Relaxed structures: BaPtP

In BaPtP, one Ba atom in 8 was replaced by K, Rb or Sr. All runs used one cell of 24 atoms, in which the atoms and the lattice relaxed.

BaPtP (P213), relaxed in r2SCAN (VASP):
{"group": "P2_13", "cell": {"a": 6.567}, "sites": [["Ba", "4a", 0.1382, 0.1382, 0.1382], ["P", "4a", 0.0844, 0.5844, 0.9156], ["Pt", "4a", 0.1502, 0.3498, 0.6502]]}

K substituting for Ba in BaPtP (P213), 1 in 8, relaxed in r2SCAN (VASP):
{"group": "R3", "cell": {"a": 9.267, "c": 22.719}, "sites": [["Ba", "3a", 0, 0, 0.9316], ["Ba", "9b", 0.0086, 0.2564, 0.6901], ["Ba", "9b", 0.0198, 0.262, 0.1885], ["K", "3a", 0, 0, 0.4333], ["P", "3a", 0, 0, 0.2929], ["P", "3a", 0, 0, 0.7934], ["P", "9b", 0.0485, 0.7742, 0.0685], ["P", "9b", 0.0548, 0.778, 0.5695], ["Pt", "3a", 0, 0, 0.0745], ["Pt", "3a", 0, 0, 0.576], ["Pt", "9b", 0.0991, 0.6985, 0.475], ["Pt", "9b", 0.101, 0.7021, 0.9746]]}

K substituting for Ba in BaPtP (P213), 1 in 8, relaxed in PBE (VASP):
{"group": "R3", "cell": {"a": 9.313, "c": 22.813}, "sites": [["Ba", "3a", 0, 0, 0.0695], ["Ba", "9b", 0.0869, 0.4088, 0.9764], ["Ba", "9b", 0.0927, 0.4034, 0.4778], ["K", "3a", 0, 0, 0.5676], ["P", "3a", 0, 0, 0.2072], ["P", "3a", 0, 0, 0.7078], ["P", "9b", 0.1083, 0.7161, 0.598], ["P", "9b", 0.1121, 0.7229, 0.097], ["Pt", "3a", 0, 0, 0.4236], ["Pt", "3a", 0, 0, 0.9253], ["Pt", "9b", 0.0319, 0.7659, 0.1917], ["Pt", "9b", 0.0361, 0.768, 0.6922]]}

Rb substituting for Ba in BaPtP (P213), 1 in 8, relaxed in r2SCAN (VASP):
{"group": "R3", "cell": {"a": 9.29, "c": 22.735}, "sites": [["Ba", "3a", 0, 0, 0.0686], ["Ba", "9b", 0.0848, 0.4104, 0.9768], ["Ba", "9b", 0.0916, 0.4046, 0.478], ["P", "3a", 0, 0, 0.2067], ["P", "3a", 0, 0, 0.7076], ["P", "9b", 0.1073, 0.7125, 0.5986], ["P", "9b", 0.1112, 0.7217, 0.0972], ["Pt", "3a", 0, 0, 0.4229], ["Pt", "3a", 0, 0, 0.9257], ["Pt", "9b", 0.0292, 0.7652, 0.1916], ["Pt", "9b", 0.0358, 0.7677, 0.6922], ["Rb", "3a", 0, 0, 0.565]]}

Rb substituting for Ba in BaPtP (P213), 1 in 8, relaxed in PBE (VASP):
{"group": "R3", "cell": {"a": 9.336, "c": 22.831}, "sites": [["Ba", "3a", 0, 0, 0.0696], ["Ba", "9b", 0.0862, 0.4091, 0.9766], ["Ba", "9b", 0.0932, 0.4034, 0.4776], ["P", "3a", 0, 0, 0.2073], ["P", "3a", 0, 0, 0.7082], ["P", "9b", 0.108, 0.7136, 0.5984], ["P", "9b", 0.112, 0.7232, 0.0971], ["Pt", "3a", 0, 0, 0.4225], ["Pt", "3a", 0, 0, 0.9255], ["Pt", "9b", 0.0294, 0.7654, 0.1917], ["Pt", "9b", 0.0365, 0.7678, 0.6924], ["Rb", "3a", 0, 0, 0.5658]]}

Sr substituting for Ba in BaPtP (P213), 1 in 8, relaxed in r2SCAN (VASP):
{"group": "R3", "cell": {"a": 9.243, "c": 22.77}, "sites": [["Ba", "3a", 0, 0, 0.9311], ["Ba", "9b", 0.017, 0.2589, 0.1893], ["Ba", "9b", 0.0192, 0.2588, 0.69], ["P", "3a", 0, 0, 0.2927], ["P", "3a", 0, 0, 0.7928], ["P", "9b", 0.0516, 0.6074, 0.7365], ["P", "9b", 0.0537, 0.777, 0.5695], ["Pt", "3a", 0, 0, 0.0755], ["Pt", "3a", 0, 0, 0.5735], ["Pt", "9b", 0.1003, 0.6999, 0.9753], ["Pt", "9b", 0.1009, 0.7047, 0.475], ["Sr", "3a", 0, 0, 0.4276]]}

Sr substituting for Ba in BaPtP (P213), 1 in 8, relaxed in PBE (VASP):
{"group": "R3", "cell": {"a": 9.286, "c": 22.862}, "sites": [["Ba", "3a", 0, 0, 0.9299], ["Ba", "9b", 0.0201, 0.2605, 0.1897], ["Ba", "9b", 0.0219, 0.2602, 0.6904], ["P", "3a", 0, 0, 0.292], ["P", "3a", 0, 0, 0.7922], ["P", "9b", 0.0513, 0.6063, 0.7367], ["P", "9b", 0.0553, 0.7777, 0.5697], ["Pt", "3a", 0, 0, 0.0758], ["Pt", "3a", 0, 0, 0.5739], ["Pt", "9b", 0.1008, 0.7008, 0.9752], ["Pt", "9b", 0.1013, 0.7054, 0.4748], ["Sr", "3a", 0, 0, 0.4265]]}
